Relaxed structures: ScIn2AlN4

One point defect at a time was put into ScIn2AlN4: Al vacancy; Sc-on-In antisite (site 1 of 2); In interstitial. The perfect cell has 32 atoms. Its lattice was held, and the atoms relaxed.

ScIn2AlN4 (P3m1), relaxed in r2SCAN (VASP):
{"group": "P3m1", "cell": {"a": 3.438, "c": 10.961}, "sites": [["Al", "1c", "2/3", "1/3", 0.5082], ["In", "1a", 0, 0, 0.2629], ["In", "1c", "2/3", "1/3", 0.9954], ["N", "1a", 0, 0, 0.4643], ["N", "1a", 0, 0, 0.9252], ["N", "1c", "2/3", "1/3", 0.1937], ["N", "1c", "2/3", "1/3", 0.6774], ["Sc", "1a", 0, 0, 0.7329]]}

ScIn2AlN4 (P3m1), relaxed in PBEsol (VASP):
{"group": "P3m1", "cell": {"a": 3.428, "c": 10.915}, "sites": [["Al", "1b", "1/3", "2/3", 0.5079], ["In", "1b", "1/3", "2/3", 0.995], ["In", "1c", "2/3", "1/3", 0.2629], ["N", "1b", "1/3", "2/3", 0.1936], ["N", "1b", "1/3", "2/3", 0.6785], ["N", "1c", "2/3", "1/3", 0.4644], ["N", "1c", "2/3", "1/3", 0.9248], ["Sc", "1c", "2/3", "1/3", 0.7328]]}

A neutral Al vacancy in ScIn2AlN4 (P3m1), 32-atom cell, spin-polarized, relaxed in r2SCAN (VASP):
{"group": "P3m1", "cell": {"a": 6.875, "c": 10.961}, "sites": [["Al", "3d", 0.501, 0.0019, 0.5091], ["In", "1a", 0, 0, 0.9949], ["In", "1c", "2/3", "1/3", 0.2615], ["In", "3d", 0.1672, 0.3345, 0.2631], ["In", "3d", 0.5004, 0.0007, 0.9957], ["N", "1a", 0, 0, 0.1949], ["N", "1a", 0, 0, 0.6979], ["N", "1c", "2/3", "1/3", 0.4639], ["N", "1c", "2/3", "1/3", 0.9257], ["N", "3d", 0.167, 0.334, 0.9247], ["N", "3d", 0.1964, 0.3928, 0.4574], ["N", "3d", 0.5003, 0.0005, 0.1919], ["N", "3d", 0.5014, 0.0027, 0.6779], ["Sc", "1c", "2/3", "1/3", 0.7348], ["Sc", "3d", 0.1702, 0.3403, 0.7331]]}

A neutral Al vacancy in ScIn2AlN4 (P3m1), 32-atom cell, spin-polarized, relaxed in PBEsol (VASP) (doubtful):
{"group": "P3m1", "cell": {"a": 6.857, "c": 10.915}, "sites": [["Al", "3d", 0.5019, 0.0038, 0.51], ["In", "1a", 0, 0, 0.9937], ["In", "1c", "2/3", "1/3", 0.2611], ["In", "3d", 0.0007, 0.5004, 0.9951], ["In", "3d", 0.167, 0.3341, 0.2647], ["N", "1a", 0, 0, 0.195], ["N", "1a", 0, 0, 0.6925], ["N", "1c", "2/3", "1/3", 0.4633], ["N", "1c", "2/3", "1/3", 0.9274], ["N", "3d", 0.0003, 0.5001, 0.192], ["N", "3d", 0.1669, 0.3338, 0.924], ["N", "3d", 0.197, 0.394, 0.4588], ["N", "3d", 0.502, 0.0039, 0.6797], ["Sc", "1c", "2/3", "1/3", 0.7361], ["Sc", "3d", 0.1675, 0.335, 0.7301]]}

A neutral Sc-on-In antisite (site 1 of 2) in ScIn2AlN4 (P3m1), 32-atom cell, relaxed in r2SCAN (VASP):
{"group": "P3m1", "cell": {"a": 6.875, "c": 10.961}, "sites": [["Al", "1b", "1/3", "2/3", 0.508], ["Al", "3d", 0.3325, 0.1662, 0.5074], ["In", "1b", "1/3", "2/3", 0.9949], ["In", "3d", 0.333, 0.1665, 0.9966], ["In", "3d", 0.5002, 0.0004, 0.2625], ["N", "1a", 0, 0, 0.4604], ["N", "1a", 0, 0, 0.9251], ["N", "1b", "1/3", "2/3", 0.1932], ["N", "1b", "1/3", "2/3", 0.6775], ["N", "3d", 0.0002, 0.5001, 0.464], ["N", "3d", 0.3255, 0.1628, 0.1962], ["N", "3d", 0.3336, 0.1668, 0.6769], ["N", "3d", 0.5004, 0.0009, 0.9259], ["Sc", "1a", 0, 0, 0.2625], ["Sc", "1a", 0, 0, 0.7318], ["Sc", "3d", 0.5002, 0.0004, 0.7328]]}

A neutral Sc-on-In antisite (site 1 of 2) in ScIn2AlN4 (P3m1), 32-atom cell, relaxed in PBEsol (VASP):
{"group": "P3m1", "cell": {"a": 6.857, "c": 10.915}, "sites": [["Al", "1b", "1/3", "2/3", 0.5077], ["Al", "3d", 0.3325, 0.1663, 0.507], ["In", "1b", "1/3", "2/3", 0.9944], ["In", "3d", 0.3329, 0.1665, 0.9964], ["In", "3d", 0.5002, 0.0005, 0.2624], ["N", "1a", 0, 0, 0.46], ["N", "1a", 0, 0, 0.9246], ["N", "1b", "1/3", "2/3", 0.1931], ["N", "1b", "1/3", "2/3", 0.6787], ["N", "3d", 0.0002, 0.5001, 0.4641], ["N", "3d", 0.3247, 0.1623, 0.1964], ["N", "3d", 0.3336, 0.1668, 0.6779], ["N", "3d", 0.5005, 0.0011, 0.9255], ["Sc", "1a", 0, 0, 0.2628], ["Sc", "1a", 0, 0, 0.7316], ["Sc", "3d", 0.5002, 0.0004, 0.7327]]}

A neutral In interstitial in ScIn2AlN4 (P3m1), 32-atom cell, relaxed in r2SCAN (VASP):
33
Lattice="6.8751 0 0 -3.4375 5.954 0 0 0 10.9612" pbc="T T T"
N 1.719 1.075 0.067
In -0.236 1.995 0.302
In 3.674 1.995 0.302
N 1.719 4.861 2.02
N -1.719 4.848 2.071
N -0.052 1.952 2.414
N 3.49 1.952 2.414
In 1.719 0.895 2.734
In 5.156 0.811 2.909
In 0.002 3.982 2.875
In 3.436 3.982 2.875
N 1.719 0.922 5.022
N 5.156 0.884 5.014
N -0.003 3.943 5.042
N 3.44 3.943 5.042
Al -0.098 1.956 5.339
Al 3.535 1.956 5.339
Al -1.719 4.837 5.435
Al 1.719 4.928 5.514
Sc 1.719 0.972 7.193
N -0.109 1.943 7.171
N 3.546 1.943 7.171
N -1.719 4.91 7.3
N 1.719 4.94 7.341
Sc -0.006 3.908 7.844
Sc 3.444 3.908 7.844
Sc 5.156 0.96 7.932
In 1.719 2.394 9.369
N 5.156 0.996 10.093
N 0.005 3.871 10.09
N 3.433 3.871 10.09
In -1.719 4.937 10.834
In 1.719 4.985 10.852

A neutral In interstitial in ScIn2AlN4 (P3m1), 32-atom cell, relaxed in PBEsol (VASP):
33
Lattice="6.8566 0 0 -3.4283 5.938 0 0 0 10.9151" pbc="T T T"
N 1.714 1.074 0.077
In -0.235 1.996 0.298
In 3.663 1.996 0.298
N 1.714 4.845 2.001
N -1.714 4.835 2.06
N -0.055 1.948 2.409
N 3.483 1.948 2.409
In 1.714 0.893 2.718
In 5.142 0.802 2.899
In 0.004 3.975 2.864
In 3.425 3.975 2.864
N 1.714 0.919 5
N 5.142 0.879 5.004
N 0.003 3.931 5.027
N 3.426 3.931 5.027
Al -0.093 1.951 5.311
Al 3.521 1.951 5.311
Al -1.714 4.821 5.404
Al 1.714 4.91 5.494
Sc 1.714 0.96 7.154
N -0.101 1.937 7.157
N 3.529 1.937 7.157
N -1.714 4.895 7.277
N 1.714 4.925 7.331
Sc -0.008 3.899 7.813
Sc 3.436 3.899 7.813
Sc 5.142 0.959 7.897
In 1.714 2.381 9.314
N 5.142 1.001 10.044
N -0.001 3.862 10.037
N 3.429 3.862 10.037
In -1.714 4.927 10.782
In 1.714 4.972 10.791
